Relaxed structures: SrIrO3

Films of SrIrO3 with (001) faces were cut to different thicknesses. Each has the bulk's composition, and bare surfaces. The in-plane lattice was held at the bulk's, and all atoms relaxed.

The (001) surface of SrIrO3 (Pnma), 5.5 Å film, relaxed in r2SCAN:
20
Lattice="5.6082 0 0 0 7.8652 0 0 0 18.0399" pbc="T T F"
O 1.262 3.985 6.495
O 1.262 7.813 6.495
Sr 5.593 1.966 7.123
O 2.865 1.966 7.376
Sr 0.029 5.899 7.488
Ir 2.643 0.057 7.742
Ir 2.643 3.876 7.742
O 2.553 5.899 8.067
O 4.595 0.113 8.454
O 4.595 3.82 8.454
O 1.791 0.113 9.586
O 1.791 3.82 9.586
O 5.357 5.899 9.973
Ir 5.447 0.057 10.298
Ir 5.447 3.876 10.298
Sr 2.834 5.899 10.551
O 0.061 1.966 10.663
Sr 2.789 1.966 10.917
O 4.066 3.985 11.545
O 4.066 7.813 11.545

The (001) surface of SrIrO3 (Pnma), 5.5 Å film, relaxed in PBEsol:
20
Lattice="5.6044 0 0 0 7.8242 0 0 0 18.0399" pbc="T T F"
O 1.251 3.938 6.536
O 1.251 7.798 6.536
Sr 5.569 1.956 7.132
O 2.902 1.956 7.379
Sr 0.077 5.868 7.501
Ir 2.66 0.058 7.758
Ir 2.66 3.854 7.758
O 2.528 5.868 8.086
O 4.562 0.083 8.416
O 4.562 3.829 8.416
O 1.76 0.083 9.624
O 1.76 3.829 9.624
O 5.33 5.868 9.954
Ir 5.462 0.058 10.282
Ir 5.462 3.854 10.282
Sr 2.879 5.868 10.538
O 0.1 1.956 10.661
Sr 2.767 1.956 10.908
O 4.053 3.938 11.504
O 4.053 7.798 11.504

The (001) surface of SrIrO3 (Pnma), 8.3 Å film, relaxed in r2SCAN:
30
Lattice="5.6082 0 0 0 7.8652 0 0 0 20.7991" pbc="T T F"
O 2.072 3.945 6.363
O 2.072 7.853 6.363
O 3.997 1.966 6.831
Ir 3.592 0.06 7.286
Ir 3.592 3.872 7.286
Sr 0.808 5.899 7.504
Sr 0.871 1.966 7.555
O 3.307 5.899 7.742
O 4.739 0.123 8.713
O 4.739 3.809 8.713
O 1.646 0.259 9.277
O 1.646 3.674 9.277
O 0.309 5.899 9.967
Sr 2.833 5.899 10.172
Ir 0 0 10.4
Ir 0 3.933 10.4
Sr 2.775 1.966 10.627
O 5.299 1.966 10.832
O 3.963 4.191 11.522
O 3.963 7.606 11.522
O 0.87 4.056 12.086
O 0.87 7.742 12.086
O 2.301 1.966 13.057
Sr 4.737 5.899 13.244
Sr 4.8 1.966 13.295
Ir 2.016 3.993 13.513
Ir 2.016 7.805 13.513
O 1.611 5.899 13.968
O 3.536 0.012 14.436
O 3.536 3.92 14.436

The (001) surface of SrIrO3 (Pnma), 8.3 Å film, relaxed in PBEsol:
30
Lattice="5.6044 0 0 0 7.8242 0 0 0 20.7991" pbc="T T F"
O 2.001 3.92 6.387
O 2.001 7.816 6.387
O 3.913 1.956 6.905
Ir 3.522 0.061 7.333
Ir 3.522 3.851 7.333
Sr 0.765 5.868 7.459
Sr 0.83 1.956 7.584
O 3.244 5.868 7.75
O 4.726 0.117 8.733
O 4.726 3.795 8.733
O 1.642 0.294 9.314
O 1.642 3.618 9.314
O 0.325 5.868 9.932
Sr 2.804 5.868 10.159
Ir 0 0 10.4
Ir 0 3.912 10.4
Sr 2.8 1.956 10.64
O 5.279 1.956 10.867
O 3.962 4.206 11.485
O 3.962 7.53 11.485
O 0.879 4.029 12.066
O 0.879 7.707 12.066
O 2.361 1.956 13.05
Sr 4.775 5.868 13.215
Sr 4.84 1.956 13.34
Ir 2.082 3.974 13.467
Ir 2.082 7.763 13.467
O 1.691 5.868 13.894
O 3.604 0.008 14.412
O 3.604 3.904 14.412

The (001) surface of SrIrO3 (Pnma), 11.0 Å film, relaxed in r2SCAN:
40
Lattice="5.6082 0 0 0 7.8652 0 0 0 23.5584" pbc="T T F"
O 1.776 3.971 6.279
O 1.776 7.827 6.279
O 3.649 1.966 6.862
Ir 3.212 0.045 7.332
Ir 3.212 3.887 7.332
Sr 0.499 1.966 7.379
Sr 0.447 5.899 7.464
O 2.884 5.899 7.823
O 4.282 0.134 8.795
O 4.282 3.799 8.795
O 1.218 0.246 9.198
O 1.218 3.687 9.198
O 5.544 5.899 9.903
Sr 2.387 5.899 10.274
Ir 5.279 0.002 10.381
Sr 2.546 1.966 10.365
Ir 5.279 3.931 10.381
O 5.016 1.966 10.822
O 3.593 4.193 11.611
O 3.593 7.605 11.611
O 0.789 4.193 11.948
O 0.789 7.605 11.948
O 2.212 1.966 12.736
Ir 2.475 0.002 13.178
Sr 5.35 1.966 13.193
Ir 2.475 3.931 13.178
Sr 5.191 5.899 13.285
O 2.739 5.899 13.655
O 4.022 0.246 14.361
O 4.022 3.687 14.361
O 1.478 0.134 14.763
O 1.478 3.799 14.763
O 0.08 5.899 15.735
Sr 3.251 5.899 16.094
Ir 0.408 0.045 16.227
Sr 3.304 1.966 16.179
Ir 0.408 3.887 16.227
O 0.845 1.966 16.696
O 4.58 3.971 17.28
O 4.58 7.827 17.28

The (001) surface of SrIrO3 (Pnma), 11.0 Å film, relaxed in PBEsol:
40
Lattice="5.6044 0 0 0 7.8242 0 0 0 23.5584" pbc="T T F"
O 1.762 3.939 6.306
O 1.762 7.797 6.306
O 3.652 1.956 6.892
Ir 3.199 0.05 7.367
Sr 0.5 1.956 7.401
Ir 3.199 3.862 7.367
Sr 0.456 5.868 7.455
O 2.854 5.868 7.848
O 4.282 0.132 8.827
O 4.282 3.78 8.827
O 1.221 0.255 9.224
O 1.221 3.657 9.224
O 5.551 5.868 9.892
Sr 2.57 1.956 10.347
Sr 2.377 5.868 10.267
Ir 5.281 0.001 10.4
Ir 5.281 3.911 10.4
O 5.002 1.956 10.861
O 3.598 4.192 11.602
O 3.598 7.544 11.602
O 0.796 4.192 11.956
O 0.796 7.544 11.956
O 2.2 1.956 12.698
Ir 2.479 0.001 13.159
Sr 5.373 1.956 13.211
Ir 2.479 3.911 13.159
Sr 5.18 5.868 13.291
O 2.749 5.868 13.666
O 4.023 0.255 14.334
O 4.023 3.657 14.334
O 1.479 0.132 14.731
O 1.479 3.78 14.731
O 0.052 5.868 15.711
Sr 3.259 5.868 16.103
Ir 0.397 0.05 16.191
Sr 3.302 1.956 16.158
Ir 0.397 3.862 16.191
O 0.85 1.956 16.667
O 4.564 3.939 17.252
O 4.564 7.797 17.252
